Computed properties of PbHgS2 (P21/m)

PbHgS2 was derived from CdHgS2 (P21/m) by replacing Cd by Pb.

r2SCAN+rVV10: meta-GGA DFT (VASP), gave the structure
HSE06: hybrid DFT (VASP), at the r2SCAN+rVV10 geometry
rev-vdW-DF2: plane-wave DFT (VASP), relaxed for itself

Computing times, on virtual CPUs of a shared Intel Xeon server
Method | k-points | One run
r2SCAN+rVV10 (VASP) | 4×6×3 | not given
rev-vdW-DF2 (VASP) | 4×6×3 | not given
GLLB-SC (GPAW) | 4×6×3 | 2.3 min on 2 CPUs
HSE06 (VASP) | 3×4×2 | not given
HSEsol (VASP) | 3×4×2 | not given
One run is the wall time to compute the 8-atom cell from scratch, at fixed geometry with those k-points, plus any analysis of its bands, orbitals and charges, which differs between methods. Semilocal runs correct the energies, forces and stresses of HSE06 (VASP) and HSEsol (VASP) for a coarse k-mesh, and a single run's time leaves them out.

A machine-learned potential finds that this structure, once disturbed, distorts and gains at least 19 meV per atom. Spin-orbit coupling is left out of the properties listed below, though the crystal holds Hg and Pb. The formation energy's elemental references include the S8 molecule. The HSE06 k-mesh is coarse, which can put its gap about 0.05 eV off.

Band gap (eV): r2SCAN+rVV10 gives 0.74, HSE06 gives 1.19, rev-vdW-DF2 gives 0.35
Formation energy (eV/atom): r2SCAN+rVV10 gives −0.368, rev-vdW-DF2 gives −0.311
Volume per atom (Å³): r2SCAN+rVV10 gives 25.33, rev-vdW-DF2 gives 25.11
Harmonic-mean electron mass (m_e): r2SCAN+rVV10 gives 0.182, HSE06 gives 0.189, rev-vdW-DF2 gives 0.148

In r2SCAN+rVV10 the gap is indirect; the valence edge is mainly S p; the conduction edge is mainly Hg s and Pb p.

The crystal is monoclinic (P21/m). Its primitive cell in extended XYZ format, in Å:
8
Lattice="6.7318 0 -0.5796 0 4.0575 0 -0.9206 0 7.4981" pbc="T T T"
S 0.728 3.043 6.863
S 5.084 1.014 0.055
S 1.316 3.043 3.24
S 4.495 1.014 3.679
Pb 3.323 3.043 5.305
Pb 2.488 1.014 1.614
Hg 6.032 3.043 1.225
Hg -0.221 1.014 5.693